Relaxed structures: ZnSiSb2

In ZnSiSb2, every Zn atom was replaced by Mg or Hg. Each began in the structure of ZnSiSb2, and the atoms and the lattice relaxed within its symmetry.

ZnSiSb2 (R3m), relaxed in PBE (GPAW):
{"group": "R3m", "cell": {"a": 4.33, "c": 21.031}, "sites": [["Sb", "3a", 0, 0, 0.5036], ["Sb", "3a", 0, 0, 0.9973], ["Si", "3a", 0, 0, 0.3817], ["Zn", "3a", 0, 0, 0.8674]]}

MgSiSb2 (R3m), relaxed in PBE (GPAW):
{"group": "R3m", "cell": {"a": 4.437, "c": 22.146}, "sites": [["Mg", "3a", 0, 0, 0.8706], ["Sb", "3a", 0, 0, 0.0021], ["Sb", "3a", 0, 0, 0.4957], ["Si", "3a", 0, 0, 0.3816]]}

HgSiSb2 (R3m), relaxed in PBE (GPAW):
{"group": "R3m", "cell": {"a": 4.501, "c": 21.963}, "sites": [["Hg", "3a", 0, 0, 0.1283], ["Sb", "3a", 0, 0, 0.5036], ["Sb", "3a", 0, 0, 0.9975], ["Si", "3a", 0, 0, 0.6206]]}
